Relaxed structures: TiRuSi

Biaxial strain was applied to TiRuSi in the (001) plane. Positive strain is tensile. The atoms and the rest of the lattice relaxed, so that the only stress is the imposed one.

TiRuSi (Pnma), -1.5% biaxial strain in the (001) plane, relaxed in r2SCAN:
{"group": "Pnma", "cell": {"a": 6.03, "b": 3.918, "c": 7.248}, "sites": [["Ru", "4c", 0.1666, 0.25, 0.4451], ["Si", "4c", 0.2219, 0.75, 0.6254], ["Ti", "4c", 0.0193, 0.25, 0.8141]]}

TiRuSi (Pnma), -1.5% biaxial strain in the (001) plane, relaxed in PBEsol:
{"group": "Pnma", "cell": {"a": 5.939, "b": 3.868, "c": 7.303}, "sites": [["Ru", "4c", 0.1675, 0.25, 0.4448], ["Si", "4c", 0.2258, 0.75, 0.6275], ["Ti", "4c", 0.0271, 0.25, 0.8168]]}

TiRuSi (Pnma), -1.5% biaxial strain in the (001) plane, relaxed in HSE06:
{"group": "Pnma", "cell": {"a": 6.014, "b": 3.926, "c": 7.167}, "sites": [["Ru", "4c", 0.1672, 0.25, 0.4469], ["Si", "4c", 0.2192, 0.75, 0.6249], ["Ti", "4c", 0.0125, 0.25, 0.8117]]}

TiRuSi (Pnma), -3% biaxial strain in the (001) plane, relaxed in r2SCAN:
{"group": "Pnma", "cell": {"a": 5.938, "b": 3.858, "c": 7.373}, "sites": [["Ru", "4c", 0.1698, 0.25, 0.4448], ["Si", "4c", 0.2229, 0.75, 0.6284], ["Ti", "4c", 0.0289, 0.25, 0.8181]]}

TiRuSi (Pnma), -3% biaxial strain in the (001) plane, relaxed in PBEsol:
{"group": "Pnma", "cell": {"a": 5.848, "b": 3.809, "c": 7.427}, "sites": [["Ru", "4c", 0.1706, 0.25, 0.4444], ["Si", "4c", 0.2272, 0.75, 0.6301], ["Ti", "4c", 0.036, 0.25, 0.82]]}

TiRuSi (Pnma), -3% biaxial strain in the (001) plane, relaxed in HSE06:
{"group": "Pnma", "cell": {"a": 5.922, "b": 3.866, "c": 7.292}, "sites": [["Ru", "4c", 0.171, 0.25, 0.4473], ["Si", "4c", 0.219, 0.75, 0.6288], ["Ti", "4c", 0.0229, 0.25, 0.8168]]}

TiRuSi (Pnma), -4.5% biaxial strain in the (001) plane, relaxed in r2SCAN:
{"group": "Pnma", "cell": {"a": 5.846, "b": 3.799, "c": 7.497}, "sites": [["Ru", "4c", 0.1728, 0.25, 0.4442], ["Si", "4c", 0.2245, 0.75, 0.6305], ["Ti", "4c", 0.0372, 0.25, 0.8213]]}

TiRuSi (Pnma), -4.5% biaxial strain in the (001) plane, relaxed in PBEsol:
{"group": "Pnma", "cell": {"a": 5.758, "b": 3.75, "c": 7.543}, "sites": [["Ru", "4c", 0.1729, 0.25, 0.4433], ["Si", "4c", 0.2296, 0.75, 0.6311], ["Ti", "4c", 0.0423, 0.25, 0.8217]]}

TiRuSi (Pnma), -4.5% biaxial strain in the (001) plane, relaxed in HSE06:
{"group": "Pnma", "cell": {"a": 5.83, "b": 3.806, "c": 7.42}, "sites": [["Ru", "4c", 0.175, 0.25, 0.4473], ["Si", "4c", 0.2193, 0.75, 0.6319], ["Ti", "4c", 0.033, 0.25, 0.8216]]}

TiRuSi (Pnma), -4.5% biaxial strain in the (001) plane, other dimensions held, relaxed in r2SCAN:
{"group": "Pnma", "cell": {"a": 5.846, "b": 3.799, "c": 7.109}, "sites": [["Ru", "4c", 0.1666, 0.25, 0.4435], ["Si", "4c", 0.2282, 0.75, 0.6253], ["Ti", "4c", 0.0241, 0.25, 0.8139]]}

TiRuSi (Pnma), -4.5% biaxial strain in the (001) plane, other dimensions held, relaxed in PBEsol:
{"group": "Pnma", "cell": {"a": 5.758, "b": 3.75, "c": 7.18}, "sites": [["Ru", "4c", 0.1671, 0.25, 0.4432], ["Si", "4c", 0.2328, 0.75, 0.6271], ["Ti", "4c", 0.0311, 0.25, 0.8155]]}

TiRuSi (Pnma), -4.5% biaxial strain in the (001) plane, other dimensions held, relaxed in HSE06:
{"group": "Pnma", "cell": {"a": 5.83, "b": 3.806, "c": 7.04}, "sites": [["Ru", "4c", 0.1678, 0.25, 0.4458], ["Si", "4c", 0.2245, 0.75, 0.6255], ["Ti", "4c", 0.0186, 0.25, 0.8126]]}
